Computed properties of Mg6ZnSe7 (R-3m)

This crystal was derived from Mg6ZnO7 (R-3m; itself made from MgO by substitution) by replacing O by Se.

How was it computed?
Structure relaxed by PBE in the program Quantum ESPRESSO. Also run on that structure: PBEsol+D3(BJ) (VASP). Relaxed separately: the machine-learned potential MACE-MPA-0.

Computing times, on virtual CPUs of a shared server
Method | k-points | One run
PBE (Quantum ESPRESSO) | 7×7×7 | 5.2 min on 8 CPUs
PBEsol+D3(BJ) (VASP) | 7×7×7 | not given
MACE-MPA-0 | n/a | under 1 s on 1 CPU
One run is the wall time to compute the 14-atom cell from scratch, at fixed geometry with those k-points, plus any analysis of its bands, orbitals and charges, which differs between methods.

Where are the atoms?
Trigonal, R-3m (No. 166, hexagonal axes), with a = 3.882 Å, c = 66.516 Å
Se 6c (0, 0, 0.2145), 3b (0, 0, 1/2), 6c (0, 0, 0.0709), 6c (0, 0, 0.3561)
Mg 6c (0, 0, 0.4282), 6c (0, 0, 0.1427), 6c (0, 0, 0.2863)
Zn 3a (0, 0, 0)

Mg has 6 Se at 2.75 to 2.76 Å; Zn has 6 Se at 2.70 Å.

What is known of its stability?
At 0 K, MACE-MPA-0 finds no imaginary vibration in a supercell of 56 atoms.

What does the calculation predict?
Band gap (eV): PBE gives 0.99, PBEsol+D3(BJ) gives 0.94
Formation energy (eV/atom): PBE gives −1.111, MACE-MPA-0 gives −1.124
Volume per atom (Å³): PBE gives 20.67, MACE-MPA-0 gives 20.61
Bulk modulus (GPa): MACE-MPA-0 gives 63
Harmonic-mean electron mass (m_e): PBEsol+D3(BJ) gives 0.316
Harmonic-mean hole mass (m_e): PBEsol+D3(BJ) gives 0.65

In PBE the gap is indirect; the valence edge is mainly Se p; the conduction edge is mainly Mg s and Zn s.